V6Mn4CoPd (I4/mmm)

V6Mn4CoPd was built from V3Mn2Co (P4/mmm) by replacing 50% of the Co by Pd in an ordered pattern.

How was it computed?
PBEsol: plane-wave DFT (our DFT code), gave the structure
PET-OMat-S: machine-learned potential, relaxed for itself

Computing times, on virtual CPUs of a shared AMD EPYC server
Method | k-points | One run
PBEsol (our DFT code) | 8×8×8 | 2.4 min on 1 CPU
r2SCAN (our DFT code) | 8×8×8 | 87 s on 2 CPUs
MS-B86bl (VASP) | 8×8×8 | not given
PET-OMat-S | n/a | under 1 s on 1 CPU
PBEsol+DMFT (w2dynamics) | 10×10×10 | not given
One run is the wall time to compute the 12-atom cell from scratch, at fixed geometry with those k-points, plus any analysis of its bands, orbitals and charges, which differs between methods. DMFT's k-points and times are for primitive cells, which can have fewer atoms, and one run covers its bands and all the iterations of its loop.

The formation energy's elemental references include antiferromagnetic fcc Mn. Bulk V6Mn4CoPd was computed with parallel spins. At its relaxed geometry under PBEsol, the lower of two antiparallel starts ends within 15 meV per magnetic atom, so the true order is left open.

Where are the atoms?
data_V6Mn4CoPd
_symmetry_space_group_name_H-M 'I4/mmm'
_symmetry_Int_Tables_number 139
_cell_length_a 3.963
_cell_length_b 3.963
_cell_length_c 18.209
_cell_angle_alpha 90
_cell_angle_beta 90
_cell_angle_gamma 90
loop_
_atom_site_label
_atom_site_fract_x
_atom_site_fract_y
_atom_site_fract_z
V1 0 0.5 0.25
V2 0 0.5 0.0939
Mn1 0 0 0.3277
Mn2 0 0 0.1709
Pd1 0 0 0.5
Co1 0 0 0

What does the calculation predict?
Formation energy (eV/atom): PBEsol gives −0.198, PET-OMat-S gives −0.185
Spin moment per atom (μB): PBEsol gives 0.09
Volume per atom (Å³): PBEsol gives 11.92, PET-OMat-S gives 12.40
Bulk modulus (GPa): PBEsol gives 240, PET-OMat-S gives 204

It has no band gap in PBEsol. The hybrid HSE06 in our DFT code has no result, as its electronic state failed the program's own checks. The hybrid HISS in our DFT code has no result, as its electronic state failed the program's own checks. Dynamical mean-field theory (PBEsol+DMFT in w2dynamics; U = 7.3 eV and J = 0.88 eV on Co d; U = 6 eV and J = 0.76 eV on Mn d; U = 5.1 eV and J = 0.7 eV on Pd d; U = 4.9 eV and J = 0.64 eV on V d) describes the paramagnet at 600 K. Such results depend on U and J. The paramagnet is a Fermi liquid. It has a mass enhancement of 1.6 and no large unscreened d moment.

What is known of its stability?
At 0 K, PBEsol finds no imaginary vibration at the zone centre, though PET-OMat-S finds it unstable, with imaginary vibration in a supercell of 48 atoms (down to 46i cm⁻¹). Its PBEsol energy of mixing from V3Mn2Co and V3Mn2Pd in the P4/mmm structure is +45 meV/atom.